ScNbSe4 (P2/c)

This crystal was built from ScNbO4 (P2/c) by replacing O by Se.

We optimised the atoms and lattice with plane-wave r2SCAN in our DFT code, keeping the symmetry. We then ran MVS (VASP) on the result. For comparison we relaxed it with PBEsol (our DFT code) and the machine-learned potential SevenNet-l3i5.

Computing times, on virtual CPUs of a shared AMD EPYC server
Method | k-points | One run
r2SCAN (our DFT code) | 6×5×6 | 79 s on 2 CPUs
r2SCAN (VASP) | 6×5×6 | not given
PBEsol (our DFT code) | 6×5×6 | 80 s on 1 CPU
LAK (VASP) | 6×5×6 | not given
MVS (VASP) | 6×5×6 | not given
SevenNet-l3i5 | n/a | under 1 s on 1 CPU
One run is the wall time to compute the 12-atom cell from scratch, at fixed geometry with those k-points, plus any analysis of its bands, orbitals and charges, which differs between methods.

MVS is the meta-GGA “made very simple”, a forerunner of SCAN. The density of states is a broadened average over interpolated bands, and can be 20% or more from the value at the Fermi level itself.

{"space_group": "P2/c (No. 13)", "abc_angstrom": [5.914, 7.568, 6.507], "angles": [90, 91.31, 90], "sites": [["Se", "4g", 0.254, 0.1302, 0.0879], ["Se", "4g", 0.2534, 0.6157, 0.0702], ["Sc", "2e", 0, 0.1178, 0.75], ["Nb", "2f", 0.5, 0.3796, 0.25]]}

At 0 K, PBEsol finds no imaginary vibration at the zone centre, though SevenNet-l3i5 finds it unstable, with imaginary vibration at the zone centre (down to 28i cm⁻¹).

Property | Method and value
Band gap (eV) | r2SCAN gives 0.00, PBEsol gives 0.00, MVS gives 0.10
Formation energy (eV/atom) | r2SCAN gives −1.171, PBEsol gives −0.985, SevenNet-l3i5 gives −0.983
Volume per atom (Å³) | r2SCAN gives 24.26, PBEsol gives 23.03, SevenNet-l3i5 gives 24.37
Bulk modulus (GPa) | PBEsol gives 56
Density of states within 0.4 eV of E_F (states/eV per atom) | r2SCAN gives 0.28, PBEsol gives 0.33
Shear modulus (GPa) | PBEsol gives 34
Debye temperature from elasticity (K) | PBEsol gives 288
Highest phonon at Γ (cm⁻¹) | PBEsol gives 277, SevenNet-l3i5 gives 250

It has no band gap in r2SCAN, and the states at the Fermi level are mainly Nb d.